Relaxed structures: ScAl5B2N8

In ScAl5B2N8, every Sc atom was replaced by Ga, Y or In. Each began in the structure of ScAl5B2N8, and the atoms and the lattice relaxed within its symmetry.

GaAl5B2N8 (P3m1), unstable to distortion according to a learned potential, relaxed in PBEsol (Quantum ESPRESSO):
{"group": "P3m1", "cell": {"a": 2.996, "c": 19.484}, "sites": [["Al", "1b", "1/3", "2/3", 0.238], ["Al", "1b", "1/3", "2/3", 0.4996], ["Al", "1b", "1/3", "2/3", 0.761], ["Al", "1c", "2/3", "1/3", 0.3689], ["Al", "1c", "2/3", "1/3", 0.6303], ["B", "1c", "2/3", "1/3", 0.1272], ["B", "1c", "2/3", "1/3", 0.885], ["Ga", "1b", "1/3", "2/3", 0.0009], ["N", "1b", "1/3", "2/3", 0.101], ["N", "1b", "1/3", "2/3", 0.3342], ["N", "1b", "1/3", "2/3", 0.5958], ["N", "1b", "1/3", "2/3", 0.8585], ["N", "1c", "2/3", "1/3", 0.2049], ["N", "1c", "2/3", "1/3", 0.4651], ["N", "1c", "2/3", "1/3", 0.7265], ["N", "1c", "2/3", "1/3", 0.963]]}

GaAl5B2N8 (P3m1), unstable to distortion according to a learned potential, relaxed in r2SCAN (VASP):
{"group": "P3m1", "cell": {"a": 2.998, "c": 19.434}, "sites": [["Al", "1b", "1/3", "2/3", 0.2382], ["Al", "1b", "1/3", "2/3", 0.4995], ["Al", "1b", "1/3", "2/3", 0.7605], ["Al", "1c", "2/3", "1/3", 0.3689], ["Al", "1c", "2/3", "1/3", 0.63], ["B", "1c", "2/3", "1/3", 0.1278], ["B", "1c", "2/3", "1/3", 0.8849], ["Ga", "1b", "1/3", "2/3", 0.0007], ["N", "1b", "1/3", "2/3", 0.1012], ["N", "1b", "1/3", "2/3", 0.3345], ["N", "1b", "1/3", "2/3", 0.5958], ["N", "1b", "1/3", "2/3", 0.8579], ["N", "1c", "2/3", "1/3", 0.2057], ["N", "1c", "2/3", "1/3", 0.4652], ["N", "1c", "2/3", "1/3", 0.7263], ["N", "1c", "2/3", "1/3", 0.963]]}

YAl5B2N8 (P3m1), unstable to distortion according to a learned potential, relaxed in PBEsol (Quantum ESPRESSO):
{"group": "P3m1", "cell": {"a": 3.059, "c": 19.958}, "sites": [["Al", "1b", "1/3", "2/3", 0.2463], ["Al", "1b", "1/3", "2/3", 0.4991], ["Al", "1b", "1/3", "2/3", 0.7517], ["Al", "1c", "2/3", "1/3", 0.3728], ["Al", "1c", "2/3", "1/3", 0.6254], ["B", "1c", "2/3", "1/3", 0.1414], ["B", "1c", "2/3", "1/3", 0.872], ["N", "1b", "1/3", "2/3", 0.1166], ["N", "1b", "1/3", "2/3", 0.341], ["N", "1b", "1/3", "2/3", 0.5937], ["N", "1b", "1/3", "2/3", 0.8473], ["N", "1c", "2/3", "1/3", 0.2171], ["N", "1c", "2/3", "1/3", 0.4674], ["N", "1c", "2/3", "1/3", 0.72], ["N", "1c", "2/3", "1/3", 0.9463], ["Y", "1b", "1/3", "2/3", 0.0019]]}

YAl5B2N8 (P3m1), unstable to distortion according to a learned potential, relaxed in r2SCAN (VASP):
{"group": "P3m1", "cell": {"a": 3.062, "c": 19.939}, "sites": [["Al", "1b", "1/3", "2/3", 0.2468], ["Al", "1b", "1/3", "2/3", 0.4991], ["Al", "1b", "1/3", "2/3", 0.7509], ["Al", "1c", "2/3", "1/3", 0.3731], ["Al", "1c", "2/3", "1/3", 0.625], ["B", "1c", "2/3", "1/3", 0.1425], ["B", "1c", "2/3", "1/3", 0.8717], ["N", "1b", "1/3", "2/3", 0.1171], ["N", "1b", "1/3", "2/3", 0.3414], ["N", "1b", "1/3", "2/3", 0.5935], ["N", "1b", "1/3", "2/3", 0.8463], ["N", "1c", "2/3", "1/3", 0.218], ["N", "1c", "2/3", "1/3", 0.4675], ["N", "1c", "2/3", "1/3", 0.7194], ["N", "1c", "2/3", "1/3", 0.946], ["Y", "1b", "1/3", "2/3", 0.0017]]}

InAl5B2N8 (P3m1), unstable to distortion according to a learned potential, relaxed in PBEsol (Quantum ESPRESSO):
{"group": "P3m1", "cell": {"a": 3.033, "c": 19.903}, "sites": [["Al", "1b", "1/3", "2/3", 0.2447], ["Al", "1b", "1/3", "2/3", 0.4998], ["Al", "1b", "1/3", "2/3", 0.7548], ["Al", "1c", "2/3", "1/3", 0.3723], ["Al", "1c", "2/3", "1/3", 0.6273], ["B", "1c", "2/3", "1/3", 0.1369], ["B", "1c", "2/3", "1/3", 0.8759], ["In", "1b", "1/3", "2/3", 0.0031], ["N", "1b", "1/3", "2/3", 0.1118], ["N", "1b", "1/3", "2/3", 0.3387], ["N", "1b", "1/3", "2/3", 0.5938], ["N", "1b", "1/3", "2/3", 0.85], ["N", "1c", "2/3", "1/3", 0.2127], ["N", "1c", "2/3", "1/3", 0.4663], ["N", "1c", "2/3", "1/3", 0.7213], ["N", "1c", "2/3", "1/3", 0.9509]]}

InAl5B2N8 (P3m1), unstable to distortion according to a learned potential, relaxed in r2SCAN (VASP):
{"group": "P3m1", "cell": {"a": 3.037, "c": 19.851}, "sites": [["Al", "1b", "1/3", "2/3", 0.245], ["Al", "1b", "1/3", "2/3", 0.4997], ["Al", "1b", "1/3", "2/3", 0.7543], ["Al", "1c", "2/3", "1/3", 0.3724], ["Al", "1c", "2/3", "1/3", 0.627], ["B", "1c", "2/3", "1/3", 0.1376], ["B", "1c", "2/3", "1/3", 0.8759], ["In", "1b", "1/3", "2/3", 0.0027], ["N", "1b", "1/3", "2/3", 0.1119], ["N", "1b", "1/3", "2/3", 0.339], ["N", "1b", "1/3", "2/3", 0.5936], ["N", "1b", "1/3", "2/3", 0.8493], ["N", "1c", "2/3", "1/3", 0.2135], ["N", "1c", "2/3", "1/3", 0.4663], ["N", "1c", "2/3", "1/3", 0.721], ["N", "1c", "2/3", "1/3", 0.9509]]}
